Crystal record: Ta2V2WMn (P4mm)

Ta2V2WMn was derived from Ta4WCr (P4/mmm) by replacing 50% of the Ta by V in an ordered pattern, then replacing Cr by Mn.

Method
The DFT code relaxed the cell in r2SCAN, with the DFT code's soft PAW datasets, plane waves to 500 eV, Gaussian smearing of 0.1 eV. A copy was also relaxed with the hybrid HISS, PBEsol and the machine-learned potential PET-OMat-S.

Computing times, on virtual CPUs of a shared AMD EPYC server
Method | k-points | One run
r2SCAN | 12×12×4 | 48 s on 1 CPU
PBEsol | 12×12×4 | 38 s on 1 CPU
r2SCAN+rVV10 | 12×12×4 | 38 s on 1 CPU
HISS | 10×10×3 | 74 s on 4 CPUs
PET-OMat-S | n/a | under 1 s on 1 CPU
One run is the wall time to compute the 6-atom cell from scratch, at fixed geometry with those k-points, plus any analysis of its bands, orbitals and charges, which differs between methods.

The properties listed below are for a state with no moment on Mn. The formation energy's elemental references include antiferromagnetic fcc Mn. HISS tends to make a metal's bands too wide and its moments too large, so a GGA is often nearer to measurement. HISS is a doubly range-separated hybrid on PBE, with exact exchange only at middle range. The density of states is a broadened average over interpolated bands, and can be 20% or more from the value at the Fermi level itself.

Structure
The crystal is tetragonal, P4mm (No. 99), with a = 3.070 Å, c = 9.415 Å. Its sites are Mn 1b (1/2, 1/2, 0.505); Ta 1a (0, 0, 0.343), 1b (1/2, 1/2, 0.828); V 1a (0, 0, 0.649), 1b (1/2, 1/2, 0.165); W 1a (0, 0, 0.009).

Stability
At 0 K, r2SCAN finds no imaginary vibration at the zone centre.

Properties
Property | Method and value
Formation energy (eV/atom) | r2SCAN gives −0.038, PBEsol gives −0.093, PET-OMat-S gives −0.093
Volume per atom (Å³) | r2SCAN gives 14.79, HISS gives 14.69, PBEsol gives 14.49, PET-OMat-S gives 15.01
Bulk modulus (GPa) | PBEsol gives 236, PET-OMat-S gives 210
Density of states at E_F (states/eV per atom) | r2SCAN gives 0.76, HISS gives 0.59, PBEsol gives 0.78
Shear modulus (GPa) | PBEsol gives 76, PET-OMat-S gives 66
Debye temperature from elasticity (K) | PBEsol gives 328, PET-OMat-S gives 307

It has no band gap in r2SCAN. It has none in HISS either.